Relaxed structures: CoCl2

Sheets with different numbers of (0001) layers were taken from layered CoCl2, stacked as in the bulk. Each sheet stands free in vacuum, and its atoms and in-plane lattice relaxed.

CoCl2 (R-3m), spin-polarized, relaxed in rev-vdW-DF2 (VASP):
{"group": "R-3m", "cell": {"a": 3.478, "c": 17.134}, "sites": [["Cl", "6c", 0, 0, 0.255], ["Co", "3a", 0, 0, 0]]}

A sheet of CoCl2 (R-3m), 1 layer, spin-polarized, relaxed in rev-vdW-DF2 (VASP):
3
Lattice="3.4747 0 0 -1.7373 3.0092 0 0 0 15.6832" pbc="T T F"
Cl 0 2.006 6.497
Co 0 0 7.842
Cl 1.737 1.003 9.186

A sheet of CoCl2 (R-3m), 2 layers, spin-polarized, relaxed in rev-vdW-DF2 (VASP):
6
Lattice="3.4743 0 0 -1.7372 3.0089 0 0 0 21.3947" pbc="T T F"
Cl 0 2.006 6.471
Co 0 0 7.817
Cl 1.737 1.003 9.161
Cl 0 0 12.233
Co 1.737 1.003 13.578
Cl 0 2.006 14.924

A sheet of CoCl2 (R-3m), 3 layers, spin-polarized, relaxed in rev-vdW-DF2 (VASP):
9
Lattice="3.4743 0 0 -1.7372 3.0088 0 0 0 27.1061" pbc="T T F"
Cl 0 2.006 6.443
Co 0 0 7.789
Cl 1.737 1.003 9.134
Cl 0 0 12.208
Co 1.737 1.003 13.553
Cl 0 2.006 14.898
Cl 1.737 1.003 17.972
Co 0 2.006 19.317
Cl 0 0 20.663
